Cubic LiZrRhPb from first principles

LiZrRhPb was built from LiZrRhSn (F-43m) by replacing Sn by Pb.

r2SCAN: meta-GGA DFT (VASP), gave the structure
HSE06: hybrid DFT (VASP), at the r2SCAN geometry

Computing times, on virtual CPUs of a shared AMD EPYC server
Method | k-points | One run
r2SCAN (VASP) | 7×7×7 | not given
MS2 (GPAW) | 7×7×7 | 37 s on 2 CPUs
HSE06 (VASP) | 4×4×4 | not given
HSE12s (VASP) | 4×4×4 | not given
RPA@r2SCAN (VASP) | n/a | not given
One run is the wall time to compute the 4-atom cell from scratch, at fixed geometry with those k-points, plus any analysis of its bands, orbitals and charges, which differs between methods. The RPA's time for a cell covers about twenty starts of its program, on the primitive cell and several k-meshes, which count as one run.

Spin-orbit coupling is left out of the properties listed below, though the crystal holds Pb. For the thermal conductivity, force constants were fitted to randomly displaced supercells, with k-meshes of their own, for the phonons' Boltzmann equation with three-phonon, four-phonon and isotope scattering. The crystal is perfect, ordered and at its 0 K volume, and conduction and scattering by electrons are left out. With r2SCAN or PBEsol, half of about 90 measured crystals came within a fifth and nine in ten within a factor of 2, not counting the softest and most anharmonic, for which no value is given. Where no program gave Born charges under r2SCAN, PBEsol's were used, which in eleven tests changed a value by up to 4%. A learned potential lacks long-range dipole forces, and is typically 10 to 25% from DFT.

data_LiZrRhPb
_symmetry_space_group_name_H-M 'F-43m'
_symmetry_Int_Tables_number 216
_cell_length_a 6.525
_cell_length_b 6.525
_cell_length_c 6.525
_cell_angle_alpha 90
_cell_angle_beta 90
_cell_angle_gamma 90
loop_
_atom_site_label
_atom_site_fract_x
_atom_site_fract_y
_atom_site_fract_z
Li1 0 0 0
Zr1 0.25 0.25 0.25
Rh1 0 0 0.5
Pb1 0.25 0.25 0.75

Property | r2SCAN | HSE06
Band gap (eV) | 1.37 | 1.60
Formation energy (eV/atom) | −0.624 | n/a
Volume per atom (Å³) | 17.36 | n/a
Mean lattice thermal conductivity at 300 K (W/(m K)) | 7.9 | n/a

In r2SCAN the gap is indirect; the conduction edge is mainly Rh d and Zr d. The machine-learned potential PET-MAD-S 1.6 disagrees on the mean lattice thermal conductivity at 300 K, giving 2.9 W/(m K).

At 0 K, PBEsol in the program VASP finds no imaginary vibration at the zone centre. The RPA's numerical error is about 5 meV per atom in a crystal with a clear gap and 15 in one without, or at times three times that, so it doesn't resolve smaller differences. In RPA@r2SCAN (VASP), at the r2SCAN geometry, this crystal's formation energy from the elements is −0.594 eV/atom.